Relaxed structures: Tl2GeSe3

In Tl2GeSe3, one Ge atom in 6 was replaced by B or V. All runs used one cell of 36 atoms, in which the atoms and the lattice relaxed.

B substituting for Ge in Tl2GeSe3 (P-1), 1 in 6, relaxed in r2SCAN:
36
Lattice="-0.902 -4.9259 -8.0503 -0.3706 -7.8506 8.0283 -9.698 6.3323 0.0473" pbc="T T T"
Se -8.568 0.084 -7.04
Se -6.191 -2.841 -5.955
B -8.735 1.271 -5.372
Tl -2.15 -2.675 -5.331
Se -10.395 0.618 -4.222
Se -7.106 0.958 -4.043
Se -4.148 -5.458 -3.95
Tl -2.562 -8.747 -2.692
Tl -5.484 -2.341 -2.743
Ge -5.938 -6.257 -2.539
Ge -8.771 0.136 -2.548
Se -8.595 -2.158 -2.145
Se -1.586 -2.134 -2.128
Tl -2.479 -5.131 -0.866
Tl -5.342 1.237 -0.876
Tl -9.367 -5.211 -0.656
Se -6.133 -4.863 -0.696
Se -8.935 1.436 -0.62
Se -4.815 -1.561 0.65
Se -2.024 -7.94 0.687
Tl -1.47 -1.331 0.844
Tl -5.822 -7.66 0.892
Tl -8.523 -1.433 0.853
Se -2.518 -4.28 2.089
Se -9.22 -4.561 2.255
Ge -2.234 -6.548 2.53
Ge -5.02 -0.191 2.504
Tl -8.389 2.427 2.633
Tl -5.653 -4.065 2.689
Se -4.021 -7.351 3.941
Se -6.807 -0.993 3.919
Se -10.158 -0.517 4.178
Tl -8.523 -3.92 5.382
Ge -2.237 -7.704 5.52
Se -4.808 -3.602 5.96
Se -2.441 -6.359 7.397

B substituting for Ge in Tl2GeSe3 (P-1), 1 in 6, relaxed in PBEsol:
36
Lattice="-0.859 -4.7076 -7.9008 -0.4364 -7.6422 7.974 -9.3876 6.0722 0.0509" pbc="T T T"
Se -8.266 0.025 -6.933
Se -6.016 -2.65 -5.833
B -8.44 1.211 -5.272
Tl -2.147 -2.558 -5.222
Se -10.117 0.567 -4.174
Se -6.834 0.91 -3.943
Se -3.958 -5.264 -3.793
Tl -5.259 -2.232 -2.701
Tl -2.46 -8.395 -2.604
Ge -8.522 0.096 -2.456
Ge -5.793 -6.054 -2.428
Se -8.329 -2.206 -2.05
Se -1.542 -2.142 -2.074
Tl -2.515 -4.964 -0.767
Tl -5.247 1.157 -0.835
Tl -9.174 -5.081 -0.565
Se -5.982 -4.638 -0.587
Se -8.683 1.422 -0.536
Se -4.663 -1.62 0.624
Se -1.984 -7.751 0.706
Tl -1.38 -1.287 0.82
Tl -5.617 -7.412 0.937
Tl -8.224 -1.427 0.88
Se -2.479 -4.062 2.113
Se -8.997 -4.417 2.304
Ge -4.854 -0.228 2.478
Ge -2.183 -6.344 2.554
Tl -8.204 2.235 2.649
Tl -5.573 -4.019 2.742
Se -6.687 -1.024 3.848
Se -4.024 -7.133 3.912
Se -9.82 -0.577 4.242
Tl -8.286 -3.822 5.384
Ge -2.264 -7.488 5.526
Se -4.691 -3.629 5.933
Se -2.463 -6.125 7.404

V substituting for Ge in Tl2GeSe3 (P-1), 1 in 6, spin-polarized, relaxed in r2SCAN:
36
Lattice="-0.9214 -5.006 -8.0907 -0.2732 -7.9742 8.0564 -9.8946 6.5127 -0.0021" pbc="T T T"
Se -8.835 0.034 -7.434
Se -6.253 -2.834 -5.941
V -8.979 1.337 -5.569
Tl -2.469 -2.547 -5.373
Se -10.665 0.506 -4.085
Se -7.168 0.95 -4.051
Se -4.215 -5.495 -4.034
Tl -2.576 -8.903 -2.719
Ge -5.954 -6.323 -2.571
Tl -5.545 -2.405 -2.634
Ge -8.86 0.137 -2.548
Se -8.651 -2.158 -2.15
Se -1.55 -2.114 -2.179
Tl -9.433 -5.184 -0.886
Tl -2.413 -5.131 -0.898
Tl -5.338 1.348 -0.87
Se -6.084 -4.978 -0.69
Se -8.976 1.506 -0.664
Se -2.148 -7.966 0.637
Se -5.001 -1.475 0.657
Tl -5.667 -7.79 0.817
Tl -1.691 -1.308 0.843
Tl -8.708 -1.347 0.861
Se -9.475 -4.397 2.075
Se -2.527 -4.333 2.121
Ge -2.263 -6.605 2.512
Ge -5.125 -0.114 2.529
Tl -5.632 -4.04 2.644
Tl -8.459 2.445 2.703
Se -3.961 -7.477 4
Se -6.862 -0.94 3.988
Se -10.3 -0.428 4.01
Tl -8.574 -4.005 5.44
Ge -2.101 -7.813 5.506
Se -4.803 -3.594 5.911
Se -2.241 -6.464 7.382

V substituting for Ge in Tl2GeSe3 (P-1), 1 in 6, spin-polarized, relaxed in PBEsol:
36
Lattice="-0.856 -4.8185 -7.9168 -0.162 -7.8305 7.9686 -9.644 6.4583 -0.0679" pbc="T T T"
Se -8.579 0.148 -7.369
Se -6.019 -2.58 -5.841
V -8.755 1.439 -5.514
Tl -2.485 -2.399 -5.283
Se -6.932 1.089 -4.065
Se -0.732 -5.865 -3.96
Se -3.945 -5.243 -3.947
Tl -2.321 -8.655 -2.609
Tl -5.261 -2.285 -2.592
Ge -5.682 -6.106 -2.486
Ge -8.557 0.22 -2.481
Se -8.348 -2.095 -2.091
Se -1.506 -2.108 -2.136
Tl -9.097 -4.976 -0.869
Tl -5.217 1.347 -0.876
Tl -2.307 -4.983 -0.842
Se -5.78 -4.736 -0.605
Se -8.636 1.635 -0.603
Se -2.014 -7.793 0.625
Se -4.852 -1.447 0.598
Tl -5.392 -7.518 0.848
Tl -8.382 -1.212 0.849
Tl -1.596 -1.228 0.832
Se -9.14 -4.165 2.036
Se -2.388 -4.13 2.106
Ge -2.122 -6.411 2.501
Ge -4.95 -0.06 2.466
Tl -5.476 -3.91 2.63
Tl -8.265 2.469 2.618
Se -6.683 -0.905 3.928
Se -9.886 -0.302 3.909
Se -3.827 -7.303 3.985
Tl -8.196 -3.856 5.311
Ge -1.944 -7.651 5.464
Se -4.593 -3.573 5.828
Se -2.05 -6.282 7.344
